Relaxed structures: SrCaTi2O6

In SrCaTi2O6, every Ti atom was replaced by Mn or Sn. Each began in the structure of SrCaTi2O6, and the atoms and the lattice relaxed within its symmetry.

SrCaTi2O6 (Fm-3m), unstable to distortion according to a learned potential, relaxed in PBEsol (VASP):
{"group": "Fm-3m", "cell": {"a": 7.742}, "sites": [["Ca", "4a", 0, 0, 0], ["O", "24d", 0, 0.25, 0.25], ["Sr", "4b", 0, 0, 0.5], ["Ti", "8c", 0.25, 0.25, 0.25]]}

SrCaMn2O6 (Fm-3m), held on the lattice of SrCaTi2O6, spin-polarized, relaxed in PBEsol (VASP):
{"group": "Fm-3m", "cell": {"a": 7.742}, "sites": [["Ca", "4a", 0, 0, 0], ["Mn", "8c", 0.25, 0.25, 0.25], ["O", "24d", 0, 0.25, 0.25], ["Sr", "4b", 0, 0, 0.5]]}
